Computed properties of Ag4Zn5 (I4/mmm)

The starting structure is a calculated one from the Alexandria database (agm005536805).

The geometry is from r2SCAN (our DFT code, 500 eV cutoff) under symmetry constraints. Values from PBEsol (our DFT code) and the machine-learned potential PET-OMat-S follow a separate relaxation.

Computing times, on virtual CPUs of a shared AMD EPYC server
Method | k-points | One run
r2SCAN (our DFT code) | 8×8×8 | 60 s on 1 CPU
r2SCAN (VASP) | 8×8×8 | not given
PBEsol (our DFT code) | 8×8×8 | 46 s on 1 CPU
r2SCAN+SOC (our DFT code) | 8×8×8 | 76 s on 2 CPUs
OFR2 (VASP) | 8×8×8 | not given
HSE06 (our DFT code) | 8×8×8 | 52 s on 12 CPUs
PET-OMat-S | n/a | under 1 s on 1 CPU
One run is the wall time to compute the 9-atom cell from scratch, at fixed geometry with those k-points, plus any analysis of its bands, orbitals and charges, which differs between methods.

The density of states is a broadened average over interpolated bands, and can be 20% or more from the value at the Fermi level itself.

Property | r2SCAN | PBEsol | PET-OMat-S
Formation energy (eV/atom) | −0.021 | −0.049 | −0.049
Volume per atom (Å³) | 15.44 | 15.09 | 16.09
Bulk modulus (GPa) | n/a | n/a | 85
Density of states at E_F (states/eV per atom) | 0.23 | 0.24 | n/a
Highest phonon at Γ (cm⁻¹) | n/a | 184 | 164

It has no band gap in r2SCAN. It has none in HSE06 either.

At 0 K, PBEsol finds almost no stiffness against one strain.

data_Ag4Zn5
_symmetry_space_group_name_H-M 'I4/mmm'
_symmetry_Int_Tables_number 139
_cell_length_a 8.26
_cell_length_b 8.26
_cell_length_c 4.074
_cell_angle_alpha 90
_cell_angle_beta 90
_cell_angle_gamma 90
loop_
_atom_site_label
_atom_site_fract_x
_atom_site_fract_y
_atom_site_fract_z
Zn1 0 0 0
Zn2 0.3365 0.3365 0
Ag1 0 0.322 0